Computed properties of In6AsPSb4 (P3m1)

In6AsPSb4 was built from In3AsSb2 (P3m1; itself made from InSb by substitution) by making a 1 + 1 superlattice of As and P (0001) planes ({111} on the underlying cubic axes).

Structure relaxed by PBEsol in the program VASP. Relaxed separately: the machine-learned potential PET-OMAD-S.

Computing times, on virtual CPUs of a shared server
Method | k-points | One run
PBEsol (VASP) | 7×7×1 | not given
r2SCAN (GPAW) | 7×7×1 | 5.3 min on 8 CPUs
HSE06 (VASP) | 4×4×1 | not given
PET-OMAD-S | n/a | under 1 s on 1 CPU
One run is the wall time to compute the 12-atom cell from scratch, at fixed geometry with those k-points, plus any analysis of its bands, orbitals and charges, which differs between methods.

The formation energy's elemental references include orthorhombic P.

The crystal is trigonal (P3m1). Its primitive cell in POSCAR format:
In6AsPSb4
1.0
4.4877 0 0
-2.2439 3.8865 0
0 0 22.0049
P As In Sb
1 1 6 4
Direct
0.3333 0.6667 0.0408
0.3333 0.6667 0.5411
0 0 0.0098
0 0 0.5058
0.6667 0.3333 0.3309
0.6667 0.3333 0.835
0.3333 0.6667 0.1566
0.3333 0.6667 0.6609
0 0 0.3772
0 0 0.8812
0.6667 0.3333 0.2033
0.6667 0.3333 0.7073

At 0 K, PET-OMAD-S finds no imaginary vibration in a supercell of 48 atoms.

Property | Method and value
Formation energy (eV/atom) | PBEsol gives −0.080, PET-OMAD-S gives −0.083
Volume per atom (Å³) | PBEsol gives 31.98, PET-OMAD-S gives 31.90
Bulk modulus (GPa) | PET-OMAD-S gives 46

It has no band gap in PBEsol.